Relaxed structures: InAl3As4

In InAl3As4, every As atom was replaced by P or Sb. Each began in the structure of InAl3As4, and the atoms and the lattice relaxed within its symmetry.

InAl3As4 (I4/mmm), relaxed in PBEsol (VASP):
{"group": "I4/mmm", "cell": {"a": 5.362, "c": 10.775}, "sites": [["Al", "2b", 0, 0, 0.5], ["Al", "4d", 0, 0.5, 0.25], ["As", "4c", 0, 0.5, 0], ["As", "4e", 0, 0, 0.2624], ["In", "2a", 0, 0, 0]]}

InAl3As4 (I4/mmm), relaxed in r2SCAN-L (VASP):
{"group": "I4/mmm", "cell": {"a": 5.395, "c": 10.804}, "sites": [["Al", "2b", 0, 0, 0.5], ["Al", "4d", 0, 0.5, 0.25], ["As", "4c", 0, 0.5, 0], ["As", "4e", 0, 0, 0.2642], ["In", "2a", 0, 0, 0]]}

InAl3P4 (I4/mmm), relaxed in PBEsol (VASP):
{"group": "I4/mmm", "cell": {"a": 5.157, "c": 10.33}, "sites": [["Al", "2b", 0, 0, 0.5], ["Al", "4d", 0, 0.5, 0.25], ["In", "2a", 0, 0, 0], ["P", "4c", 0, 0.5, 0], ["P", "4e", 0, 0, 0.2632]]}

InAl3P4 (I4/mmm), relaxed in r2SCAN-L (VASP):
{"group": "I4/mmm", "cell": {"a": 5.182, "c": 10.332}, "sites": [["Al", "2b", 0, 0, 0.5], ["Al", "4d", 0, 0.5, 0.25], ["In", "2a", 0, 0, 0], ["P", "4c", 0, 0.5, 0], ["P", "4e", 0, 0, 0.2643]]}

InAl3Sb4 (Fmmm), unstable to distortion according to a learned potential, relaxed in PBEsol (VASP):
{"group": "Fmmm", "cell": {"a": 8.014, "b": 8.374, "c": 11.579}, "sites": [["Al", "4b", 0, 0, 0.5], ["Al", "8f", 0.25, 0.25, 0.25], ["In", "4a", 0, 0, 0], ["Sb", "8e", 0.25, 0.25, 0], ["Sb", "8i", 0, 0, 0.2598]]}

InAl3Sb4 (Fmmm), unstable to distortion according to a learned potential, relaxed in r2SCAN (VASP):
{"group": "Fmmm", "cell": {"a": 8.109, "b": 8.399, "c": 11.644}, "sites": [["Al", "4b", 0, 0, 0.5], ["Al", "8f", 0.25, 0.25, 0.25], ["In", "4a", 0, 0, 0], ["Sb", "8e", 0.25, 0.25, 0], ["Sb", "8i", 0, 0, 0.2608]]}

InAl3Sb4 (Fmmm), unstable to distortion according to a learned potential, relaxed in r2SCAN-L (VASP):
{"group": "Fmmm", "cell": {"a": 8.134, "b": 8.365, "c": 11.65}, "sites": [["Al", "4b", 0, 0, 0.5], ["Al", "8f", 0.25, 0.25, 0.25], ["In", "4a", 0, 0, 0], ["Sb", "8e", 0.25, 0.25, 0], ["Sb", "8i", 0, 0, 0.2617]]}

InAl3P4 (Fmmm), held on the lattice of InAl3As4, relaxed in PBEsol (VASP):
{"group": "Fmmm", "cell": {"a": 7.583, "b": 7.586, "c": 10.777}, "sites": [["Al", "4b", 0, 0, 0.5], ["Al", "8f", 0.25, 0.25, 0.25], ["In", "4a", 0, 0, 0], ["P", "8e", 0.25, 0.25, 0], ["P", "8i", 0, 0, 0.2658]]}

InAl3P4 (started in Fmmm), held on the lattice of InAl3As4, relaxed in r2SCAN-L (VASP):
{"group": "I4/mmm", "cell": {"a": 5.394, "c": 10.804}, "sites": [["Al", "2b", 0, 0, 0.5], ["Al", "4d", 0, 0.5, 0.25], ["In", "2a", 0, 0, 0], ["P", "4c", 0, 0.5, 0], ["P", "4e", 0, 0, 0.2678]]}
